Relaxed structures: Ti2NbVN4

Biaxial strain was applied to Ti2NbVN4 in the (001) plane. Positive strain is tensile. Indices refer to the conventional cell of the ordered crystal (C2/m). The atoms and the rest of the lattice relaxed, so that the only stress is the imposed one.

Ti2NbVN4 (C2/m), +1.2% biaxial strain in the (001) plane, relaxed in PBEsol (Quantum ESPRESSO):
{"group": "C2/m", "cell": {"a": 10.04, "b": 3.023, "c": 5.122, "beta": 99.8}, "sites": [["N", "4i", 0.1257, 0.5, 0.88], ["N", "4i", 0.1296, 0, 0.3713], ["Nb", "2d", 0, 0.5, 0.5], ["Ti", "4i", 0.2451, 0.5, 0.242], ["V", "2a", 0, 0, 0]]}

Ti2NbVN4 (C2/m), +2.4% biaxial strain in the (001) plane, relaxed in PBEsol (Quantum ESPRESSO):
{"group": "C2/m", "cell": {"a": 10.16, "b": 3.059, "c": 5.084, "beta": 99.72}, "sites": [["N", "4i", 0.1261, 0.5, 0.88], ["N", "4i", 0.1292, 0, 0.3721], ["Nb", "2d", 0, 0.5, 0.5], ["Ti", "4i", 0.2444, 0.5, 0.2433], ["V", "2a", 0, 0, 0]]}

Ti2NbVN4 (C2/m), +3.6% biaxial strain in the (001) plane, relaxed in PBEsol (Quantum ESPRESSO):
{"group": "C2/m", "cell": {"a": 10.279, "b": 3.094, "c": 5.05, "beta": 99.72}, "sites": [["N", "4i", 0.1266, 0.5, 0.8801], ["N", "4i", 0.1287, 0, 0.3727], ["Nb", "2d", 0, 0.5, 0.5], ["Ti", "4i", 0.2438, 0.5, 0.2446], ["V", "2a", 0, 0, 0]]}

Ti2NbVN4 (C2/m), +3.6% biaxial strain in the (001) plane, other dimensions held, relaxed in PBEsol (Quantum ESPRESSO):
{"group": "C2/m", "cell": {"a": 10.279, "b": 3.094, "c": 5.169, "beta": 100.29}, "sites": [["N", "4i", 0.1263, 0.5, 0.8787], ["N", "4i", 0.1285, 0, 0.3729], ["Nb", "2d", 0, 0.5, 0.5], ["Ti", "4i", 0.2413, 0.5, 0.2422], ["V", "2a", 0, 0, 0]]}
